Relaxed structures from a DFT study of C on O's site in BeO (P63mc)

They can include metastable forms and reference structures, such as a clean host or a free molecule. Learned potentials proposed many of the starting structures, and made any amorphous part.

A periodic cell (Be52CO51, charge +6), relaxed in r2SCAN with forces of up to 0.13 eV/Å left:
104
Lattice="6.7271 6.991 0 -2.6908 9.3213 0 4.0363 2.3303 8.741" pbc="T T T"
Be 5.375 6.085 0.014
Be -1.38 8.52 0.045
Be 1.339 8.524 0.049
Be 3.934 8.508 0.002
Be 2.662 10.836 0.047
Be 2.698 6.154 0.061
Be 0.012 10.803 0.052
Be 1.361 13.146 0.059
Be 3.996 13.154 0.083
Be -0.405 4.537 0.727
O -0.048 6.022 1.624
Be 5.315 7.726 1.623
O 4 3.829 1.714
O 2.646 6.121 1.716
O 5.366 6.183 1.709
O -1.373 8.516 1.7
O 1.329 8.467 1.698
O 3.989 8.492 1.684
O 0.003 10.813 1.707
O 2.723 10.817 1.7
O 4.029 13.154 1.725
O 1.102 3.71 1.787
O 6.706 8.665 1.8
O 5.566 10.682 1.856
Be 4.014 5.379 2.243
Be 2.657 7.692 2.234
Be -0.019 7.787 2.234
Be 1.365 10.028 2.23
Be 2.674 12.368 2.242
Be 4.013 14.74 2.24
Be 2.771 2.973 2.271
Be 1.34 5.444 2.316
Be -1.261 10.015 2.267
Be 3.969 9.991 2.252
C 6.707 9.982 2.31
Be 5.303 12.552 2.391
O 6.718 9.978 3.728
O 2.674 3.038 3.886
O 1.337 5.393 3.914
O 4.019 5.39 3.925
O -0.029 7.696 3.854
O 2.685 7.705 3.908
O 8.08 7.703 3.885
O 1.35 10.032 3.886
O 4.03 10.03 3.883
O 2.673 12.386 3.894
O 5.365 12.374 3.918
O 4.018 14.71 3.889
Be 4.014 3.784 4.426
Be 1.444 3.892 4.432
Be 2.682 6.177 4.432
Be 1.273 8.489 4.414
Be 0.057 10.801 4.45
Be 2.639 10.866 4.43
Be 5.373 15.461 4.44
Be 5.382 5.805 4.522
Be 7.062 8.611 4.536
Be 3.697 8.681 4.539
Be 5.289 10.86 4.453
Be 4.017 13.124 4.457
Be 6.697 13.176 4.45
O 5.38 6.162 6.044
O 6.7 8.488 6.014
O 5.377 10.821 6.043
O 8.032 10.775 6.029
O 4.006 3.829 6.094
O 1.336 8.494 6.068
O 4.018 8.504 6.055
O 9.403 8.495 6.092
O 2.676 10.828 6.066
O 4.007 13.153 6.076
O 6.678 13.164 6.054
O 5.382 15.482 6.067
O 2.658 6.156 6.197
Be 4.078 5.351 6.505
Be 5.372 7.724 6.539
Be 2.661 7.799 6.548
Be 7.886 12.291 6.52
Be 8.085 7.681 6.629
Be 1.337 10.048 6.615
Be 6.676 10.035 6.619
Be 9.394 10.023 6.604
Be 4.024 10.116 6.602
Be 2.685 12.365 6.61
Be 5.349 12.387 6.618
Be 4.098 14.678 6.598
Be 6.714 14.709 6.621
Be 2.551 6.084 7.881
O 6.746 5.369 8.248
O 5.348 7.692 8.246
O 6.691 10.016 8.243
O 4.018 10.104 8.234
O 7.989 12.33 8.168
O 4.014 5.467 8.255
O 2.73 7.644 8.307
O 8.054 7.707 8.259
O 2.661 12.412 8.275
O 5.37 12.379 8.258
O 6.737 14.707 8.267
O 8.074 17.016 8.265
O 9.418 10.074 8.384
Be 5.476 6.132 8.551
Be 4.062 3.885 8.664
Be 4.098 8.657 8.684

A periodic cell (Be52CO51, charge +4), relaxed in r2SCAN with forces of up to 0.12 eV/Å left:
104
Lattice="6.7271 6.991 0 -2.6908 9.3213 0 4.0363 2.3303 8.741" pbc="T T T"
Be 1.382 3.904 0.015
Be 0.03 6.219 0.004
Be 2.713 6.229 0.007
Be 1.35 8.564 0.007
Be 2.71 10.915 0.008
Be 5.406 10.903 0.004
Be 1.365 13.209 0.018
Be 5.282 7.718 1.411
O 5.397 6.146 1.604
O -1.312 8.498 1.604
O 4.006 8.585 1.604
O 0.056 10.892 1.647
O 1.369 3.881 1.685
O 4.043 3.89 1.677
O 0.034 6.204 1.665
O 2.729 6.234 1.658
O 1.353 8.562 1.665
O 2.727 10.895 1.666
O 5.422 10.878 1.67
O 4.052 13.201 1.653
Be -1.002 9.912 2.034
Be 2.723 3.124 2.203
Be 4.038 5.432 2.196
Be 1.405 5.495 2.194
Be 0.056 7.726 2.173
Be 2.7 7.782 2.186
Be 1.431 10.107 2.179
Be 4.06 10.122 2.187
Be 2.702 12.44 2.188
Be 5.383 12.48 2.188
Be 4.057 14.714 2.159
Be 6.753 10.506 2.336
C 6.286 7.96 2.848
O 7.521 7.902 3.318
O 1.388 5.476 3.848
O -0.005 7.805 3.83
O 2.709 7.808 3.835
O 1.349 10.127 3.846
O 4.067 10.128 3.84
O 5.395 12.468 3.842
O 4.041 14.755 3.836
O 2.716 3.133 3.887
O 4.074 5.471 3.867
O 5.476 7.873 3.893
O 6.745 10.223 3.895
O 2.69 12.447 3.87
Be 4.078 3.94 4.393
Be 1.407 3.978 4.437
Be 2.716 6.268 4.386
Be 1.35 8.56 4.387
Be 3.942 8.635 4.399
Be 2.749 10.898 4.377
Be 5.357 10.964 4.427
Be 4.041 13.18 4.382
Be 6.766 13.204 4.385
Be 5.409 6.095 4.451
Be 0.341 11.076 4.518
Be 5.383 15.237 4.478
Be 6.723 8.835 4.601
O 5.413 6.242 6.027
O 2.717 6.251 6.023
O 1.368 8.562 6.019
O 4.076 8.562 6.007
O 9.442 8.576 6.034
O 2.72 10.882 6.018
O 5.403 10.907 6.041
O 4.064 13.232 6.026
O 6.751 13.237 6.019
O 5.396 15.562 5.998
O 6.777 8.597 6.078
O 8.103 10.91 6.073
O 4.048 3.897 6.157
Be 2.784 12.404 6.533
Be 2.657 3.122 6.554
Be 4.047 5.54 6.551
Be 2.715 7.794 6.571
Be 5.397 7.791 6.599
Be 8.096 7.765 6.578
Be 1.403 10.076 6.568
Be 4.077 10.107 6.572
Be 6.734 10.171 6.624
Be 5.421 12.46 6.577
Be 8.097 12.494 6.571
Be 4.054 14.774 6.595
Be 6.769 14.774 6.581
Be 4.108 3.924 8.169
O 4.068 5.467 8.214
O 6.748 5.453 8.218
O 2.724 7.778 8.214
O 5.412 7.776 8.222
O 8.095 7.769 8.194
O 4.068 10.099 8.203
O 6.738 10.124 8.222
O 2.736 12.431 8.226
O 5.414 12.449 8.216
O 8.097 12.477 8.206
O 6.743 14.783 8.212
O 8.109 17.079 8.185
O 9.471 10.123 8.402
Be 9.454 8.417 8.691
Be 2.727 10.836 8.693
Be 7.975 10.985 8.715
Be 4.1 13.238 8.713
Be 8.103 15.517 8.738

A periodic cell (Be52CO51, charge +4), relaxed in r2SCAN with forces of up to 0.12 eV/Å left:
104
Lattice="6.7271 6.991 0 -2.6908 9.3213 0 4.0363 2.3303 8.741" pbc="T T T"
Be 2.69 6.226 0.018
Be 1.334 8.538 0.024
Be 2.68 10.876 0.019
Be 4.023 13.143 0.017
Be 1.328 13.182 0.021
Be 5.364 5.99 0.08
Be -1.347 8.315 0.102
Be 3.95 8.616 0.087
Be 0.09 10.954 0.126
C 6.611 8.023 0.69
O 0.002 6.184 1.65
O 5.395 10.846 1.634
O 1.333 3.847 1.656
O 4.013 3.847 1.718
O 5.372 6.147 1.678
O 2.694 6.205 1.665
O -1.33 8.471 1.696
O 1.34 8.524 1.668
O 4.031 8.533 1.687
O 0.007 10.858 1.728
O 2.702 10.861 1.685
O 4.023 13.175 1.683
Be 2.667 3.09 2.227
Be 3.993 5.41 2.205
Be 1.356 5.463 2.182
Be 0.046 7.695 2.233
Be 5.234 7.651 2.245
Be 2.669 7.756 2.216
Be 1.402 10.054 2.212
Be 4.049 10.085 2.215
Be 2.694 12.399 2.189
Be 5.377 12.437 2.191
Be 4.036 14.701 2.242
Be -1.087 9.894 2.312
Be 6.715 10.402 2.288
O 1.338 5.438 3.824
O 8.072 7.745 3.829
O 2.694 7.772 3.844
O 5.409 7.769 3.802
O 1.347 10.067 3.841
O 4.047 10.088 3.846
O 6.723 10.094 3.814
O 5.394 12.413 3.837
O 4.034 5.456 3.85
O 0.002 7.754 3.864
O 4.047 14.749 3.85
O 2.688 3.107 3.966
O 2.687 12.42 3.975
Be 4.039 3.949 4.235
Be 1.272 3.942 4.359
Be 2.659 6.245 4.357
Be 5.415 6.228 4.362
Be 1.347 8.512 4.402
Be 4.038 8.54 4.386
Be 6.728 8.543 4.376
Be 0.014 10.779 4.362
Be 2.694 10.763 4.35
Be 5.358 10.874 4.409
Be 4.124 13.235 4.35
Be 6.726 13.204 4.399
Be 5.387 15.5 4.419
Be 2.628 3.074 5.906
Be 2.746 12.388 5.873
O 2.647 6.26 5.99
O 5.414 6.264 5.987
O 9.418 8.527 6.015
O 1.328 8.559 6.043
O 4.041 8.551 6.03
O 6.746 8.57 6.015
O 2.683 10.853 6.019
O 5.379 10.877 6.044
O 8.061 10.897 6.008
O 4.041 13.214 6.021
O 6.709 13.203 6.047
O 5.377 15.538 6.047
O 4.035 3.884 6.092
Be 4.03 5.735 6.444
Be 2.667 7.814 6.559
Be 5.408 7.819 6.558
Be 8.056 7.763 6.567
Be 1.34 10.087 6.569
Be 4.046 10.096 6.569
Be 6.728 10.107 6.578
Be 5.376 12.423 6.587
Be 8.051 12.452 6.564
Be 4.04 14.77 6.561
Be 6.717 14.756 6.576
Be 4.029 4.06 7.632
O 4.029 5.54 8.063
O 6.698 5.414 8.23
O 2.68 7.775 8.215
O 5.4 7.782 8.211
O 8.074 7.763 8.229
O 4.017 10.109 8.225
O 6.758 10.11 8.229
O 8.069 12.424 8.22
O 6.705 14.749 8.24
O 8.064 17.075 8.24
O 5.322 12.431 8.252
O 9.627 10.24 8.539
Be 5.381 6.238 8.721
Be 4.046 8.52 8.74
O 2.328 12.572 8.666
Be 9.401 13.226 8.718

A periodic cell (Be52CO51, charge +3, net moment 1 μB), relaxed in r2SCAN with forces of up to 0.17 eV/Å left:
104
Lattice="6.7271 6.991 0 -2.6908 9.3213 0 4.0363 2.3303 8.741" pbc="T T T"
Be -1.358 8.427 0.071
C 1.113 1.492 1.18
O 1.38 3.943 1.627
O 0.017 6.18 1.637
O 2.712 6.219 1.644
O 1.329 8.526 1.645
O 4.054 8.523 1.635
O 5.421 10.82 1.618
O -0.156 10.953 1.574
O 4.044 3.861 1.662
O 5.403 6.201 1.65
O -1.337 8.389 1.703
O 2.679 10.845 1.657
O 4.023 13.142 1.664
Be 2.687 3.2 2.208
Be 4.02 5.407 2.172
Be 1.364 5.467 2.18
Be 0.033 7.672 2.215
Be 2.671 7.748 2.176
Be 1.464 9.989 2.218
Be 4.075 10.073 2.172
Be 6.794 10.243 2.179
Be 2.688 12.393 2.18
Be 5.402 12.4 2.169
Be 4.013 14.659 2.205
Be 5.117 7.594 2.272
Be -1.356 9.722 2.444
O 2.691 3.093 3.836
O 1.355 5.424 3.821
O 4.038 5.424 3.835
O 0.012 7.735 3.849
O 2.695 7.766 3.817
O 5.395 7.751 3.796
O 1.331 10.073 3.802
O 4.042 10.075 3.81
O 6.746 10.055 3.775
O 5.397 12.398 3.817
O 4.043 14.734 3.84
O 8.075 7.706 3.904
O 2.679 12.412 3.935
Be 3.991 3.902 4.313
Be 2.694 10.79 4.331
Be 4.103 13.202 4.329
Be 1.333 3.883 4.359
Be 2.676 6.221 4.354
Be 5.398 6.192 4.368
Be 1.343 8.509 4.388
Be 4.027 8.538 4.38
Be 6.726 8.536 4.381
Be 5.385 10.85 4.351
Be 0.011 10.854 4.381
Be 6.744 13.174 4.373
Be 5.402 15.459 4.444
O 2.681 6.224 5.989
O 5.4 6.231 5.987
O 1.342 8.542 6.022
O 4.038 8.543 6.011
O 6.732 8.545 6.006
O 9.419 8.521 6.004
O 2.686 10.85 5.996
O 5.377 10.861 5.998
O 8.057 10.867 5.992
Be 2.717 12.399 5.968
O 4.048 13.197 6.01
O 6.728 13.19 6.014
O 5.387 15.512 6.04
O 4.043 3.876 6.145
Be 4.041 5.568 6.482
Be 2.684 7.778 6.549
Be 5.391 7.791 6.546
Be 9.314 10.028 6.499
Be 6.712 10.091 6.547
Be 5.406 12.402 6.526
Be 8.068 12.428 6.537
Be 4.04 14.773 6.534
Be 8.066 7.747 6.556
Be 1.34 10.078 6.561
Be 4.041 10.089 6.55
Be 6.736 14.739 6.562
Be 3.963 3.937 7.972
O 4.034 5.492 8.121
O 6.733 5.457 8.176
O 2.688 7.77 8.201
O 5.388 7.786 8.186
O 8.084 7.771 8.207
O 4.015 10.123 8.204
O 6.721 10.103 8.195
O 9.39 10.092 8.154
O 5.38 12.422 8.191
O 8.077 12.42 8.193
O 6.728 14.746 8.211
O 8.079 17.093 8.216
O 2.589 12.56 8.624
Be 4.163 13.283 8.607
Be 5.389 6.255 8.7
Be 4.039 8.535 8.724
Be 9.424 8.544 8.722
Be 6.732 8.551 8.723
Be 5.377 10.859 8.725
Be 8.061 10.876 8.714
Be 6.749 13.199 8.722
Be 9.413 13.208 8.705
Be 8.068 15.507 8.736
Be 5.405 15.551 8.723

A periodic cell (Be52CO51, charge +3, net moment 1 μB), relaxed in r2SCAN with forces of up to 0.22 eV/Å left:
104
Lattice="6.7271 6.991 0 -2.6908 9.3213 0 4.0363 2.3303 8.741" pbc="T T T"
Be 2.705 6.221 0.004
Be 5.385 6.204 0.008
Be -1.351 8.545 0.013
Be 1.341 8.537 0
Be 0.011 10.862 0.003
Be 1.379 13.193 0.002
Be 4.024 13.233 0.005
Be -0.083 3.357 1.238
O 5.279 10.965 1.531
O 1.375 3.901 1.599
O -0.008 6.209 1.643
O 4.043 3.871 1.658
O 2.693 6.212 1.664
O 5.372 6.225 1.671
O 1.34 8.54 1.653
O 4.057 8.545 1.654
O -1.363 8.589 1.676
O 0.001 10.874 1.669
O 2.681 10.869 1.651
O 4.026 13.24 1.659
Be 2.74 3.091 2.187
Be 4.012 5.389 2.192
Be 1.338 5.47 2.192
Be 0.007 7.753 2.19
Be 2.644 7.764 2.192
Be 1.375 10.083 2.194
Be 4.019 10.114 2.169
Be 2.702 12.424 2.185
Be 5.357 12.469 2.171
Be 4.036 14.766 2.209
Be 5.083 7.59 2.312
Be -1.154 10.017 2.329
C 6.944 9.348 2.599
O 6.802 9.876 3.744
O 1.353 5.393 3.833
O 0.019 7.722 3.833
O 2.708 7.752 3.837
O 1.358 10.075 3.839
O 4.053 10.082 3.817
O 5.393 12.391 3.819
O 2.72 3.08 3.855
O 4.041 5.404 3.865
O 5.393 7.716 3.85
O 8.131 7.676 3.922
O 2.699 12.41 3.854
O 4.048 14.735 3.858
Be 1.514 3.935 4.419
Be 4.07 3.854 4.373
Be 5.394 6.14 4.398
Be 2.697 6.215 4.368
Be 1.346 8.524 4.378
Be 4.022 8.545 4.399
Be 0.048 10.833 4.422
Be 2.679 10.852 4.37
Be 5.227 10.943 4.414
Be 4.042 13.19 4.368
Be 6.733 13.178 4.373
Be 5.423 15.443 4.417
Be 6.767 8.289 4.508
O 2.686 6.206 6.031
O 5.383 6.194 6.049
O 1.344 8.538 6.017
O 4.045 8.535 6.018
O 9.426 8.523 6.042
O 5.394 10.85 5.993
O 8.064 10.847 5.99
O 2.702 10.853 6.016
O 4.053 13.181 6.012
O 6.729 13.186 6.01
O 5.393 15.503 6.045
O 4.036 3.884 6.142
O 6.735 8.506 6.051
Be 4.027 5.483 6.46
Be 2.68 7.792 6.536
Be 9.359 10.037 6.537
Be 2.766 12.374 6.526
Be 8.042 12.415 6.536
Be 8.096 7.723 6.596
Be 5.372 7.766 6.572
Be 1.357 10.079 6.571
Be 4.036 10.079 6.571
Be 6.718 10.074 6.565
Be 5.399 12.419 6.564
Be 4.069 14.724 6.555
Be 6.742 14.739 6.566
Be 4.035 3.843 8.146
O 6.756 5.416 8.197
O 2.679 7.803 8.169
O 5.388 7.771 8.203
O 8.083 7.757 8.23
O 4.031 10.102 8.212
O 6.73 10.091 8.204
O 9.404 10.094 8.202
O 2.701 12.427 8.204
O 5.37 12.415 8.207
O 8.031 12.409 8.168
O 6.743 14.749 8.214
O 8.071 17.105 8.22
O 4.024 5.432 8.363
Be 9.226 13.306 8.633
Be 5.521 6.262 8.652
Be 4.03 8.56 8.732
Be 8.057 10.873 8.731
Be 6.692 13.201 8.739

A periodic cell (Be52CO51, charge -1, net moment 1 μB), relaxed in r2SCAN with forces of up to 0.11 eV/Å left:
104
Lattice="6.7271 6.991 0 -2.6908 9.3213 0 4.0363 2.3303 8.741" pbc="T T T"
Be 1.337 3.884 0.002
Be 5.39 6.243 0.019
Be 4.067 8.542 0.019
Be -0.005 10.865 0.007
Be 2.699 10.873 0.006
Be 1.342 13.209 0.004
Be 4.035 13.218 0.005
O 1.342 3.91 1.646
O 0.009 6.207 1.647
O -1.307 8.466 1.64
O 1.35 8.535 1.649
O 0.029 10.849 1.648
O 5.332 10.951 1.64
O 4.02 3.871 1.651
O 2.686 6.215 1.651
O 5.35 6.194 1.663
O 4.005 8.54 1.663
C 6.729 8.542 1.657
O 2.694 10.873 1.653
O 4.017 13.222 1.651
Be 2.653 3.078 2.173
Be 1.347 5.432 2.183
Be 4.024 5.425 2.183
Be 0.017 7.745 2.185
Be 2.689 7.766 2.187
Be -1.351 10.003 2.165
Be 1.353 10.091 2.182
Be 4.049 10.091 2.18
Be 6.641 10.138 2.161
Be 2.681 12.428 2.178
Be 5.365 12.461 2.182
Be 4.026 14.783 2.177
Be 5.373 7.77 2.287
O 2.681 3.096 3.83
O 1.346 5.442 3.837
O 4.026 5.425 3.838
O 0.005 7.757 3.843
O 2.679 7.768 3.843
O 1.353 10.092 3.836
O 4.039 10.098 3.84
O 2.689 12.427 3.83
O 5.378 12.441 3.837
O 4.034 14.763 3.835
O 5.331 7.742 3.914
O 8.104 7.737 3.862
O 6.719 10.137 3.86
Be 6.726 8.543 4.28
Be 1.339 3.884 4.366
Be 4.025 3.874 4.36
Be 2.686 6.215 4.367
Be 5.374 6.202 4.383
Be 1.341 8.544 4.374
Be 4.021 8.546 4.391
Be -0.002 10.865 4.367
Be 2.693 10.87 4.361
Be 5.381 10.882 4.376
Be 4.035 13.213 4.361
Be 6.728 13.202 4.374
Be 5.385 15.531 4.379
O 4.041 3.886 6.004
O 2.687 6.224 6.01
O 5.393 6.21 6.02
O 1.342 8.549 6.025
O 9.426 8.549 6.021
O 4.029 8.55 6.035
O 6.734 8.55 6.005
O 2.693 10.869 6.006
O 5.38 10.881 6.027
O 8.08 10.882 6.02
O 4.048 13.21 6.004
O 6.733 13.205 6.025
O 5.385 15.531 6.032
Be 4.04 5.449 6.535
Be 5.394 7.773 6.542
Be 8.072 7.776 6.547
Be 6.736 10.095 6.547
Be 2.705 12.426 6.528
Be 2.699 3.112 6.557
Be 2.688 7.773 6.561
Be 1.345 10.106 6.559
Be 4.038 10.102 6.56
Be 5.385 12.431 6.559
Be 8.08 12.427 6.561
Be 4.038 14.756 6.561
Be 6.728 14.76 6.563
O 4.044 5.487 8.142
O 2.739 12.412 8.137
O 6.729 5.435 8.207
O 2.688 7.781 8.203
O 5.392 7.776 8.197
O 8.078 7.771 8.204
O 4.048 10.096 8.201
O 6.739 10.101 8.203
O 9.429 10.105 8.189
O 5.396 12.429 8.205
O 8.08 12.43 8.208
O 6.73 14.761 8.21
O 8.075 17.098 8.206
Be 4.11 3.929 8.718
Be 4.043 8.545 8.736
Be 6.734 8.548 8.738
Be 2.697 10.887 8.739
Be 5.393 10.874 8.738
Be 9.428 13.207 8.74

A periodic cell (Be112CO111, charge -2), relaxed in r2SCAN:
224
Lattice="-1.3454 11.6517 -4.3705 -9.4179 6.991 4.3705 9.4179 -2.3303 8.741" pbc="T T T"
O -1.346 8.535 -2.721
O -2.741 10.801 -2.739
O 0.05 10.8 -2.739
O -4.124 13.2 -2.738
Be -1.346 10.13 -2.199
Be -2.737 12.401 -2.236
O 0 3.142 -0.57
O -1.348 5.454 -0.544
O -2.693 7.772 -0.537
O 0.001 7.775 -0.536
O -4.053 10.08 -0.53
O -1.346 10.104 -0.538
O 1.362 10.081 -0.529
O -5.406 12.423 -0.529
O -2.772 12.381 -0.52
O -6.724 14.754 -0.535
Be -1.334 3.882 0.005
Be -2.688 6.221 -0.001
Be -0.001 6.221 -0.002
Be -4.04 8.546 0
Be 1.35 8.547 -0.001
Be -1.346 8.562 -0.008
Be -5.381 10.875 -0.001
Be -2.692 10.894 0.004
Be 0 10.894 0.003
Be -6.727 13.202 0.001
Be -4.02 13.195 0.004
Be -8.067 15.535 -0.001
Be 0 1.554 0.122
O -1.384 3.965 1.633
O 1.384 3.964 1.633
O -5.381 6.215 1.647
O -2.703 6.24 1.649
O 0 6.24 1.65
O -6.723 8.546 1.641
O 4.038 8.552 1.647
O -8.07 10.878 1.641
O -9.42 13.205 1.646
O -8.057 15.512 1.649
O -5.376 15.531 1.649
O -4.043 3.89 1.651
O 2.703 6.24 1.651
O -4.041 8.548 1.651
O -1.347 8.552 1.65
O 1.349 8.55 1.653
O -5.384 10.874 1.652
O -2.696 10.865 1.663
O 0.001 10.866 1.663
O 2.693 10.878 1.651
O -6.728 13.2 1.651
O -4.047 13.205 1.663
C 0 1.553 1.778
O -1.346 13.203 1.802
Be 1.391 0.749 2.134
Be 0 3.16 2.135
Be -2.663 3.092 2.173
Be 2.663 3.091 2.172
Be -4.033 5.437 2.184
Be 4.033 5.436 2.184
Be -1.355 5.461 2.186
Be 1.355 5.46 2.187
Be -5.382 7.768 2.186
Be -2.695 7.78 2.183
Be -0.001 7.779 2.182
Be 2.695 7.779 2.186
Be -6.73 10.097 2.188
Be -4.035 10.104 2.186
Be -1.348 10.112 2.182
Be 1.34 10.108 2.184
Be 4.038 10.104 2.186
Be -8.074 12.429 2.186
Be -5.376 12.428 2.187
Be -2.657 12.448 2.168
Be -0.035 12.448 2.168
Be -9.418 14.763 2.183
Be -6.718 14.751 2.184
Be -4.026 14.75 2.182
Be -8.058 17.069 2.187
Be 0 1.553 3.513
O 4.061 0.773 3.841
O -2.686 3.104 3.832
O 2.687 3.103 3.833
O 5.383 3.107 3.838
O 0 3.2 3.85
O -6.715 5.427 3.828
O -4.031 5.436 3.835
O 4.033 5.434 3.836
O -1.352 5.461 3.841
O 1.354 5.46 3.841
O -8.044 7.751 3.802
O -5.369 7.761 3.828
O -2.689 7.775 3.837
O 0 7.776 3.837
O 2.69 7.772 3.837
O 5.37 7.758 3.828
O -6.727 10.099 3.83
O -4.04 10.095 3.841
O -1.348 10.099 3.843
O 1.344 10.096 3.839
O 4.024 10.095 3.828
O -8.072 12.445 3.827
O -5.387 12.427 3.841
O -6.72 14.757 3.836
O -4.036 14.758 3.84
O 1.426 0.73 3.85
O -2.709 12.418 3.865
O 0.017 12.418 3.865
Be -1.346 13.206 4.343
Be 4.036 -0.775 4.367
Be 2.674 1.543 4.374
Be 5.383 1.551 4.372
Be -4.021 3.875 4.363
Be -1.329 3.875 4.373
Be 1.329 3.874 4.374
Be 4.021 3.875 4.363
Be -8.071 6.225 4.374
Be -5.379 6.211 4.369
Be -2.687 6.217 4.369
Be 0.001 6.213 4.366
Be 2.688 6.216 4.371
Be 5.377 6.213 4.369
Be -6.736 8.537 4.375
Be -4.038 8.544 4.371
Be -1.345 8.549 4.369
Be 1.346 8.547 4.369
Be 4.037 8.547 4.37
Be 6.725 8.555 4.374
Be -8.084 10.873 4.375
Be -5.39 10.871 4.376
Be -2.696 10.879 4.372
Be 0 10.88 4.37
Be 2.69 10.874 4.371
Be 5.391 10.869 4.375
Be -6.728 13.206 4.372
Be -4.036 13.201 4.372
Be 1.345 13.201 4.372
Be -5.377 15.535 4.368
O 6.724 -0.772 6.012
O 2.701 1.554 6.033
O 5.387 1.555 6.023
O -1.352 3.889 6.032
O 1.354 3.888 6.032
O 4.035 3.876 6.02
O 6.725 3.883 6.018
O -5.361 6.202 6.02
O -2.686 6.216 6.023
O 0.001 6.216 6.022
O 2.689 6.212 6.024
O 5.366 6.191 6.019
O -6.639 8.538 6.003
O -4.01 8.544 6.022
O -1.341 8.545 6.022
O 1.34 8.543 6.022
O 4.018 8.534 6.021
O -5.375 10.88 6.023
O -2.692 10.873 6.028
O -0.007 10.873 6.027
O 2.664 10.874 6.021
O -4.039 13.207 6.026
O -1.346 13.205 6.02
O 1.347 13.205 6.026
O -2.694 15.533 6.017
Be 0 3.064 6.537
Be 4.032 0.781 6.557
Be 6.732 0.777 6.559
Be 2.682 3.098 6.553
Be 5.38 3.106 6.555
Be 8.072 3.109 6.556
Be -4.028 5.431 6.553
Be -1.342 5.428 6.553
Be 1.344 5.426 6.554
Be 4.03 5.425 6.554
Be 6.727 5.441 6.553
Be 5.368 7.748 6.558
Be -5.358 7.764 6.558
Be -2.683 7.766 6.555
Be 0 7.765 6.554
Be 2.686 7.763 6.554
Be -4.041 10.097 6.555
Be -1.349 10.1 6.555
Be 1.335 10.099 6.556
Be 4.013 10.096 6.558
Be -2.69 12.432 6.55
Be -0.003 12.433 6.55
Be 2.695 12.429 6.555
Be -4.036 14.761 6.557
Be -1.345 14.761 6.552
O 8.044 -1.569 8.172
O 4.042 0.776 8.211
O 6.727 0.779 8.2
O 0 3.126 8.23
O 2.692 3.105 8.21
O 5.383 3.109 8.206
O -4.029 5.435 8.205
O -1.345 5.442 8.206
O 1.347 5.441 8.206
O 4.032 5.43 8.206
O -2.683 7.77 8.205
O 0.001 7.77 8.203
O 2.685 7.766 8.204
O -1.348 10.1 8.206
O 1.337 10.098 8.206
O -2.692 12.429 8.205
O 0 12.429 8.204
O -1.346 14.756 8.198
Be 5.39 1.55 8.746
Be -1.34 3.884 8.741
Be 1.34 3.883 8.742
Be 4.034 3.879 8.74
Be -2.688 6.215 8.74
Be 0.001 6.213 8.743
Be 2.69 6.214 8.74
Be -1.344 8.545 8.742
Be 1.346 8.545 8.741
Be -2.694 10.879 8.74
Be -0.002 10.879 8.74
Be -1.345 13.215 8.744
O 1.35 3.881 10.387
O 0.001 6.215 10.381
O -1.348 8.55 10.382
Be 2.692 3.108 10.927
Be -1.344 5.438 10.934
Be 1.345 5.437 10.935
Be 0 7.767 10.934
